Orthorhombic YSc2In2N5 from first principles

This crystal was derived from Sc3In2N5 (Immm; itself made from ScN by substitution) by replacing 33.3% of the Sc by Y in an ordered pattern.

Method
Structure relaxed by PBE in the program Quantum ESPRESSO. Also run on that structure: mBJ (VASP) and LDA (VASP). Relaxed separately: the machine-learned potential MACE-MPA-0.

Computing times, on virtual CPUs of a shared server
Method | k-points | One run
PBE (Quantum ESPRESSO) | 7×7×7 | 2.8 min on 8 CPUs
LDA (VASP) | 7×7×7 | not given
mBJ (VASP) | 7×7×7 | not given
MACE-MPA-0 | n/a | under 1 s on 1 CPU
One run is the wall time to compute the 10-atom cell from scratch, at fixed geometry with those k-points, plus any analysis of its bands, orbitals and charges, which differs between methods.

Structure
The crystal is orthorhombic (Imm2). Its primitive cell in fractional coordinates:
a, b, c = 3.311, 4.697, 8.684 Å; α, β, γ = 105.69°, 100.99°, 90°
N 0.0932 0.5932 0.1863
N 0.4936 0.9936 0.9871
N 0.9054 0.4054 0.8108
N 0.3022 0.8022 0.6044
N 0.7047 0.2047 0.4095
Y 0.1005 0.1005 0.2009
Sc 0.4963 0.4963 0.9926
Sc 0.8995 0.8995 0.7989
In 0.3038 0.3038 0.6076
In 0.7009 0.7009 0.4018

Y has 6 N at 2.35 to 2.41 Å; Sc has 6 N at 2.23 to 2.35 Å; In has 6 N at 2.32 to 2.42 Å.

Properties
Band gap (eV): PBE gives 1.26, mBJ gives 2.13, LDA gives 1.15
Formation energy (eV/atom): PBE gives −0.955, MACE-MPA-0 gives −0.995
Volume per atom (Å³): PBE gives 12.75, MACE-MPA-0 gives 12.77
Bulk modulus (GPa): MACE-MPA-0 gives 162

In PBE the gap is nearly direct; the valence edge is mainly N p; the conduction edge is mainly Sc d.

Stability
At 0 K, MACE-MPA-0 finds no imaginary vibration in a supercell of 80 atoms. Its PBE energy of mixing from Sc3In2N5 and Y3In2N5 in the Immm structure is +17 meV/atom.